Relaxed structures: MgZn3O4

In MgZn3O4, one Zn atom in 12 (site 3 of 3) was replaced by Cu or Ga. All runs used one cell of 32 atoms, in which the atoms and the lattice relaxed.

MgZn3O4 (Cc), relaxed in r2SCAN:
{"group": "Cc", "cell": {"a": 6.483, "b": 11.229, "c": 6.11, "beta": 121.86}, "sites": [["Mg", "4a", 0.1272, 0.2923, 0.0012], ["O", "4a", 0.1846, 0.458, 0.12], ["O", "4a", 0.1846, 0.0419, 0.6183], ["O", "4a", 0.4336, 0.2908, 0.6156], ["O", "4a", 0.4348, 0.209, 0.1221], ["Zn", "4a", 0.1224, 0.2091, 0.4982], ["Zn", "4a", 0.3754, 0.4584, 0.5026], ["Zn", "4a", 0.3768, 0.0428, 0.0006]]}

Cu substituting for Zn (site 3 of 3) in MgZn3O4 (Cc), 1 in 12, spin-polarized, relaxed in r2SCAN:
32
Lattice="-6.5128 -0.0079 0.0126 -0.017 -5.5913 5.2198 -0.0035 5.5521 5.1777" pbc="T T T"
O -4.112 -0.442 1.981
O -0.794 -0.419 2.002
Zn -4.072 -2.302 2.616
Zn -0.832 -2.309 2.593
Cu -2.448 0.45 2.58
Mg -5.692 0.48 2.633
O -4.086 -2.359 4.597
O -0.825 -2.348 4.575
O -5.721 0.43 4.594
O -2.453 0.391 4.635
O -4.072 3.219 4.569
O -0.825 3.223 4.575
Zn -5.719 -3.279 5.211
Zn -2.444 -3.286 5.18
Zn -4.096 -0.483 5.224
Mg -0.814 -0.495 5.205
Zn -5.694 2.297 5.207
Zn -2.456 2.276 5.177
Mg -4.061 5.084 5.188
Zn -0.831 5.107 5.192
O -5.714 -3.271 7.197
O -2.445 -3.318 7.164
O -4.08 -0.497 7.214
O -0.836 -0.492 7.173
O -5.71 2.303 7.189
O -2.457 2.309 7.171
Zn -4.08 -2.372 7.804
Zn -0.824 -2.349 7.812
Zn -5.725 0.418 7.817
Mg -2.449 0.44 7.781
O -2.47 0.402 9.747
O -5.714 0.397 9.797

Cu substituting for Zn (site 3 of 3) in MgZn3O4 (Cc), 1 in 12, spin-polarized, relaxed in PBEsol:
32
Lattice="-6.4739 -0.0023 0.0155 -0.0145 -5.6012 5.224 -0.0105 5.5781 5.199" pbc="T T T"
O -4.069 -0.454 1.981
O -0.809 -0.443 1.997
Zn -4.042 -2.304 2.622
Zn -0.826 -2.319 2.598
Mg -5.66 0.486 2.633
Cu -2.441 0.456 2.637
O -4.057 -2.345 4.602
O -0.822 -2.348 4.576
O -5.682 0.448 4.6
O -4.056 3.242 4.577
O -0.82 3.248 4.586
O -2.439 0.427 4.651
Zn -5.684 -3.276 5.218
Zn -2.429 -3.292 5.207
Zn -4.073 -0.475 5.24
Mg -0.807 -0.494 5.219
Zn -5.664 2.309 5.228
Zn -2.445 2.308 5.199
Mg -4.039 5.108 5.209
Zn -0.836 5.129 5.215
O -5.686 -3.268 7.201
O -2.439 -3.298 7.183
O -4.065 -0.487 7.226
O -0.828 -0.488 7.19
O -5.68 2.317 7.209
O -2.45 2.327 7.185
Zn -4.063 -2.361 7.82
Zn -0.824 -2.343 7.829
Zn -5.694 0.438 7.845
Mg -2.436 0.458 7.803
O -5.686 0.429 9.825
O -2.454 0.433 9.771

Ga substituting for Zn (site 3 of 3) in MgZn3O4 (Cc), 1 in 12, relaxed in r2SCAN:
32
Lattice="-6.4996 0.0012 0.0107 -0.0076 -5.6171 5.2153 -0.0096 5.6187 5.217" pbc="T T T"
O -3.995 -0.406 2
O -0.886 -0.409 2.036
Zn -4.05 -2.358 2.63
Zn -0.827 -2.366 2.614
Mg -5.684 0.486 2.613
Ga -2.447 0.465 2.618
O -2.436 0.453 4.501
O -4.059 -2.333 4.608
O -0.827 -2.331 4.598
O -5.703 0.458 4.573
O -4.071 3.281 4.598
O -0.82 3.276 4.596
Zn -5.7 -3.271 5.212
Zn -2.435 -3.285 5.207
Zn -4.099 -0.464 5.245
Mg -0.803 -0.473 5.216
Zn -5.687 2.328 5.226
Zn -2.451 2.359 5.213
Mg -4.061 5.141 5.203
Zn -0.832 5.152 5.199
O -2.449 -3.372 7.241
O -5.702 -3.283 7.204
O -4.06 -0.454 7.221
O -0.843 -0.456 7.179
O -2.451 2.33 7.191
O -5.697 2.365 7.216
Zn -4.098 -2.33 7.827
Zn -0.799 -2.316 7.827
Zn -5.711 0.471 7.848
Mg -2.44 0.474 7.841
O -2.464 0.461 9.809
O -5.697 0.453 9.852

Ga substituting for Zn (site 3 of 3) in MgZn3O4 (Cc), 1 in 12, relaxed in PBEsol:
32
Lattice="-6.4963 0.0011 0.0133 -0.0097 -5.6098 5.2216 -0.0116 5.6117 5.2237" pbc="T T T"
O -3.996 -0.411 2.004
O -0.885 -0.413 2.035
Zn -4.049 -2.354 2.637
Zn -0.827 -2.363 2.617
Mg -5.681 0.488 2.622
Ga -2.448 0.466 2.623
O -2.439 0.454 4.512
O -4.059 -2.331 4.613
O -0.829 -2.335 4.597
O -5.698 0.459 4.585
O -4.072 3.267 4.598
O -0.819 3.271 4.602
Zn -5.699 -3.267 5.22
Zn -2.436 -3.281 5.217
Mg -0.803 -0.476 5.227
Zn -5.685 2.324 5.238
Zn -2.452 2.357 5.219
Mg -4.063 5.13 5.212
Zn -0.834 5.146 5.209
Zn -4.099 -0.464 5.255
O -2.451 -3.357 7.247
O -5.703 -3.271 7.207
O -4.064 -0.454 7.23
O -0.842 -0.456 7.193
O -2.454 2.335 7.194
O -5.696 2.363 7.226
Zn -4.1 -2.327 7.837
Zn -0.8 -2.312 7.842
Zn -5.712 0.47 7.862
Mg -2.441 0.477 7.854
O -2.465 0.462 9.827
O -5.703 0.454 9.863
